Computed properties of ZrZnBi (I4/mmm)

This crystal was modelled from TiZnBi (I4/mmm) by replacing Ti by Zr.

How was it computed?
Structure relaxed by r2SCAN in our DFT code. Relaxed separately: the hybrid HSE06 (our DFT code), PBEsol (our DFT code) and r2SCAN+D3(BJ)+SOC (our DFT code).

Computing times, on virtual CPUs of a shared AMD EPYC server
Method | k-points | One run
r2SCAN (our DFT code) | 9×9×9 | 57 s on 1 CPU
PBEsol (our DFT code) | 9×9×9 | 38 s on 1 CPU
mBEEF (VASP) | 9×9×9 | not given
r2SCAN+D3(BJ)+SOC (our DFT code) | 9×9×9 | 63 s on 2 CPUs
HSE06 (our DFT code) | 7×7×7 | 34 s on 6 CPUs
HISS+SOC (our DFT code) | 7×7×7 | 2.1 min on 16 CPUs
One run is the wall time to compute the 6-atom cell from scratch, at fixed geometry with those k-points, plus any analysis of its bands, orbitals and charges, which differs between methods.

HSE06 tends to make a metal's bands too wide and its moments too large, so a GGA is often nearer to measurement. The density of states is a broadened average over interpolated bands, and can be 20% or more from the value at the Fermi level itself.

What does the calculation predict?
Property | r2SCAN | HSE06 | PBEsol | r2SCAN+D3(BJ)+SOC
Formation energy (eV/atom) | −0.298 | −0.332 | −0.286 | −0.280
Volume per atom (Å³) | 22.78 | 22.78 | 21.99 | 22.26
Bulk modulus (GPa) | n/a | 69 | 74 | n/a
Density of states at E_F (states/eV per atom) | 0.48 | 0.42 | 0.49 | 0.48
Shear modulus (GPa) | n/a | 38 | 39 | n/a
Debye temperature from elasticity (K) | n/a | 242 | 244 | n/a
Highest phonon at Γ (cm⁻¹) | 231 | 237 | 234 | n/a

It has no band gap in r2SCAN, and the states at the Fermi level are mainly Zr d. It has none in HSE06 or HISS+SOC either.

What is known of its stability?
At 0 K, r2SCAN finds no imaginary vibration at the zone centre.

Where are the atoms?
The crystal is tetragonal (I4/mmm). Its primitive cell in fractional coordinates:
a, b, c = 4.376, 4.376, 7.78 Å; α, β, γ = 106.33°, 73.67°, 90°
Zr 0.5 0 0
Zr 0 0.5 0
Zn 0.1392 0.8608 0.7217
Zn 0.8608 0.1392 0.2783
Bi 0.3415 0.6585 0.3171
Bi 0.6585 0.3415 0.6829